Crystal record: Ru2CoPtSi8 (R-3m)

This crystal was built from Ru2CoNiSi8 (R-3m; itself made from CoSi2 by substitution) by replacing Ni by Pt.

Structure relaxed by PBE in the program VASP. Relaxed separately: the machine-learned potential SevenNet-0.

Computing times, on virtual CPUs of a shared server
Method | k-points | One run
PBE (VASP) | 9×9×9 | 3.6 min on 4 CPUs
r2SCAN (VASP) | 9×9×9 | 7.5 min on 8 CPUs
SevenNet-0 | n/a | under 1 s on 1 CPU
One run is the wall time to compute the 12-atom cell from scratch, at fixed geometry with those k-points, plus any analysis of its bands, orbitals and charges, which differs between methods.

A machine-learned potential finds that this structure, once disturbed, distorts and gains at least 26 meV per atom. The density of states is a broadened average over interpolated bands, and can be 20% or more from the value at the Fermi level itself. The properties listed below are for a state with no moment on Co.

Trigonal, R-3m (No. 166, hexagonal axes), with a = 3.900 Å, c = 40.595 Å
Si 6c (0, 0, 0.0635), 6c (0, 0, 0.3067), 6c (0, 0, 0.1849), 6c (0, 0, 0.4440)
Co 3b (0, 0, 1/2)
Pt 3a (0, 0, 0)
Ru 6c (0, 0, 0.2467)

Property | Method and value
Formation energy (eV/atom) | PBE gives −0.361, SevenNet-0 gives −0.441
Volume per atom (Å³) | PBE gives 14.86, SevenNet-0 gives 14.72
Density of states within 0.4 eV of E_F (states/eV per atom) | PBE gives 0.42

It has no band gap in PBE.

At 0 K, SevenNet-0 finds it unstable against strain.